Orthorhombic Au2SnS2Te from first principles

Au2SnS2Te was derived from Ag2SnS2Te (Cmc21) by replacing Ag by Au.

Structure relaxed by PBEsol in the program VASP. Also run on that structure: the hybrid HSE06 (VASP). Relaxed separately: the machine-learned potential PET-OMAD-S+D3(BJ).

Computing times, on virtual CPUs of a shared Intel Xeon server
Method | k-points | One run
PBEsol (VASP) | 4×4×4 | not given
r2SCAN (GPAW) | 4×4×4 | 11 min on 6 CPUs
TASK (GPAW) | 4×4×4 | 5.9 min on 4 CPUs
B3PW91 (VASP) | 2×2×2 | not given
HSE06 (VASP) | 2×2×2 | not given
PET-OMAD-S+D3(BJ) | n/a | under 1 s on 1 CPU
One run is the wall time to compute the 12-atom cell from scratch, at fixed geometry with those k-points, plus any analysis of its bands, orbitals and charges, which differs between methods.

An atom moved by 1.3 Å as the cell relaxed, so its bonds may not be those that it was built with. Spin-orbit coupling is left out of the properties listed below, though the crystal holds Te. The formation energy's elemental references include the S8 molecule.

The crystal is orthorhombic (Cmc21). Its primitive cell in fractional coordinates:
a, b, c = 7.056, 7.056, 6.966 Å; α, β, γ = 90°, 90°, 68.02°
S 0.9916 0.3646 0.3271
S 0.0084 0.6354 0.8271
S 0.6354 0.0084 0.3271
S 0.3646 0.9916 0.8271
Au 0.1493 0.1675 0.0698
Au 0.8507 0.8325 0.5698
Au 0.8325 0.8507 0.0698
Au 0.1675 0.1493 0.5698
Sn 0.6602 0.3398 0.4041
Sn 0.3398 0.6602 0.9041
Te 0.6786 0.3214 0.8031
Te 0.3214 0.6786 0.3031

Property | Method and value
Band gap (eV) | PBEsol gives 0.68, HSE06 gives 1.48
Formation energy (eV/atom) | PBEsol gives −0.082, PET-OMAD-S+D3(BJ) gives −0.076
Volume per atom (Å³) | PBEsol gives 26.80, PET-OMAD-S+D3(BJ) gives 23.92
Bulk modulus (GPa) | PET-OMAD-S+D3(BJ) gives 34
Harmonic-mean electron mass (m_e) | PBEsol gives 0.322
Harmonic-mean hole mass (m_e) | PBEsol gives 0.75

In PBEsol the valence edge is mainly Te p and S p.

At 0 K, PET-OMAD-S+D3(BJ) finds a vibration that is very soft or unstable.